CrIrZn4 (C2/m)

CrIrZn4 was derived from MnIrZn4 (Immm) by replacing Mn by Cr.

The geometry is from PBEsol (420 eV cutoff) under symmetry constraints. Values from the hybrid HSE06 and the machine-learned potential PET-OMat-S follow a separate relaxation.

Computing times, on virtual CPUs of a shared AMD EPYC server
Method | k-points | One run
PBEsol | 8×8×4 | 2.3 min on 1 CPU
r2SCAN | 8×8×4 | 2 min on 2 CPUs
HSE06 | 8×8×4 | 2.6 min on 16 CPUs
PET-OMat-S | n/a | under 1 s on 1 CPU
PBEsol+DMFT (w2dynamics) | 10×10×10 | not given
One run is the wall time to compute the 12-atom cell from scratch, at fixed geometry with those k-points, plus any analysis of its bands, orbitals and charges, which differs between methods. DMFT's k-points and times are for primitive cells, which can have fewer atoms, and one run covers its bands and all the iterations of its loop.

To within 0.02 Å, the relaxed crystal has the higher symmetry Immm. In a test of crystals so near a higher symmetry, about one in twenty had stopped over 1 meV per atom short of its minimum. HSE06 tends to make a metal's bands too wide and its moments too large, so a GGA is often nearer to measurement. The density of states is a broadened average over interpolated bands, and can be 20% or more from the value at the Fermi level itself. Bulk CrIrZn4 was computed with one antiparallel order, which can lower its symmetry. At its relaxed geometry under PBEsol, the parallel order ends about 55 meV per magnetic atom lower, so the moment, gap and stability given are not the ground state's.

Formation energy (eV/atom): PBEsol gives −0.027, HSE06 gives −0.160, PET-OMat-S gives −0.059
Volume per atom (Å³): PBEsol gives 13.43, HSE06 gives 14.20, PET-OMat-S gives 14.10
Bulk modulus (GPa): PBEsol gives 153, PET-OMat-S gives 180
Density of states within 0.4 eV of E_F (states/eV per atom): PBEsol gives 0.44, HSE06 gives 0.29
Shear modulus (GPa): PBEsol gives 80, PET-OMat-S gives 66

It has no band gap in PBEsol, and the states at the Fermi level are mainly Cr d and Ir d. It has none in HSE06 either. Dynamical mean-field theory (PBEsol+DMFT in w2dynamics; U = 4.5 eV and J = 0.7 eV on Cr d) describes the paramagnet at 600 K. Such results depend on U and J. The paramagnet is a bad metal, in which d electrons of Cr scatter too strongly to form quasiparticles, so it has no mass enhancement. It has unscreened d moments of up to 3.7 μB.

At 0 K, PBEsol finds no imaginary vibration at the zone centre.

The crystal is monoclinic (C2/m). Its 12-atom cell in fractional coordinates:
a, b, c = 4.196, 4.94, 8.977 Å; α, β, γ = 74.72°, 90°, 115.13°
Cr 0 0 0
Cr 0.5 0 0.5
Zn 0.2917 0.5834 0.0426
Zn 0.7083 0.4166 0.9574
Zn 0.5406 0.0812 0.7932
Zn 0.4594 0.9188 0.2068
Zn 0.7917 0.5834 0.5426
Zn 0.2083 0.4166 0.4574
Zn 0.0406 0.0812 0.2932
Zn 0.9594 0.9188 0.7068
Ir 0.25 0.5 0.75
Ir 0.75 0.5 0.25